Computed properties of InAl5P4As2 (P3m1)

This crystal was derived from InAl5P4Sb2 (P3m1; itself made from AlP by substitution) by replacing Sb by As.

How was it computed?
r2SCAN: meta-GGA DFT (our DFT code), gave the structure
HSE06: hybrid DFT (VASP), at the r2SCAN geometry
PBEsol: plane-wave DFT (our DFT code), relaxed for itself

Computing times, on virtual CPUs of a shared AMD EPYC server
Method | k-points | One run
r2SCAN (our DFT code) | 9×9×2 | 64 s on 1 CPU
PBEsol (our DFT code) | 9×9×2 | 39 s on 1 CPU
SCAN (GPAW) | 9×9×2 | not given
rMS-RPBEl (VASP) | 9×9×2 | not given
HSE06 (VASP) | 8×8×2 | not given
HSE12s (VASP) | 5×5×1 | not given
One run is the wall time to compute the 12-atom cell from scratch, at fixed geometry with those k-points, plus any analysis of its bands, orbitals and charges, which differs between methods. HSE06 (VASP) takes its exact exchange from every second k-point along each axis.

The formation energy's elemental references include orthorhombic P.

Where are the atoms?
The crystal is trigonal, P3m1 (No. 156), with a = 3.964 Å, c = 19.506 Å. Its sites are Al 1a (0, 0, 0.0034), 1b (1/3, 2/3, 0.1636), 1c (2/3, 1/3, 0.3329), 1a (0, 0, 0.4932), 1c (2/3, 1/3, 0.8433); P 1b (1/3, 2/3, 0.0420), 1a (0, 0, 0.3714), 1b (1/3, 2/3, 0.5312), 1a (0, 0, 0.8816); In 1b (1/3, 2/3, 0.6619); As 1c (2/3, 1/3, 0.2070), 1c (2/3, 1/3, 0.7185).

What is known of its stability?
At 0 K, r2SCAN finds no imaginary vibration at the zone centre.

What does the calculation predict?
Property | Method and value
Band gap (eV) | r2SCAN gives 0.92, HSE06 gives 1.27, PBEsol gives 0.49
Formation energy (eV/atom) | r2SCAN gives −0.629, PBEsol gives −0.454
Volume per atom (Å³) | r2SCAN gives 22.12, PBEsol gives 22.00
Bulk modulus (GPa) | PBEsol gives 78

In r2SCAN the gap is indirect; the valence edge is mainly As p.